Trigonal Pb6SSeTe4 from first principles

Pb6SSeTe4 was modelled from Ge6SSeTe4 (P3m1; itself made from GeTe by substitution) by replacing Ge by Pb.

Our DFT code relaxed the cell in rVV10, with our DFT code's soft PAW datasets, plane waves to 420 eV, Gaussian smearing of 0.1 eV. That geometry also served for the hybrid HSE06 (VASP). A copy was also relaxed with r2SCAN+rVV10 (our DFT code).

Computing times, on virtual CPUs of a shared AMD EPYC server
Method | k-points | One run
rVV10 (our DFT code) | 7×7×1 | 43 s on 1 CPU
r2SCAN+rVV10 (our DFT code) | 7×7×1 | 38 s on 2 CPUs
HLE17 (VASP) | 7×7×1 | not given
HISS (our DFT code) | 4×4×1 | 96 s on 2 CPUs
HSE06 (VASP) | 4×4×1 | not given
One run is the wall time to compute the 12-atom cell from scratch, at fixed geometry with those k-points, plus any analysis of its bands, orbitals and charges, which differs between methods.

Spin-orbit coupling is left out of the properties listed below, though the crystal holds Pb and Te. The formation energy's elemental references include the S8 molecule. The geometry comes from the rVV10 functional, which tends to make lattice constants too large, by up to about 3%.

The crystal is trigonal (P3m1). Its primitive cell in extended XYZ format, in Å:
12
Lattice="-2.277 -3.9439 0 4.554 0 0 0 0 22.3162" pbc="T T T"
S 2.277 -1.315 20.266
Pb 0 0 21.85
Pb 2.277 -1.315 3.459
Pb 0 -2.629 7.376
Pb 0 0 11.299
Pb 2.277 -1.315 14.746
Pb 0 -2.629 18.68
Se 0 -2.629 13.016
Te 0 0 5.416
Te 2.277 -1.315 9.329
Te 0 0 16.71
Te 0 -2.629 1.502

Property | Method and value
Band gap (eV) | rVV10 gives 0.59, HSE06 gives 1.08, r2SCAN+rVV10 gives 0.81
Formation energy (eV/atom) | rVV10 gives −0.469, r2SCAN+rVV10 gives −0.552
Volume per atom (Å³) | rVV10 gives 33.40, r2SCAN+rVV10 gives 31.82
Bulk modulus (GPa) | rVV10 gives 44, r2SCAN+rVV10 gives 48
Harmonic-mean hole mass (m_e) | r2SCAN+rVV10 gives 0.14
Shear modulus (GPa) | rVV10 gives 25, r2SCAN+rVV10 gives 28

In rVV10 the gap is nearly direct; the valence edge is mainly Te p and Pb s; the conduction edge is mainly Pb p.

The polar vibrations of monochalcogenides of Ge, Sn or Pb are sensitive to the pseudopotential, the basis and, with a narrow gap or none, the k-mesh. Under one functional, two programs can differ on them by tens of cm⁻¹, and even on whether the cell is stable, so a difference between methods needn't come from the functional. At 0 K, rVV10 finds no imaginary vibration at the zone centre.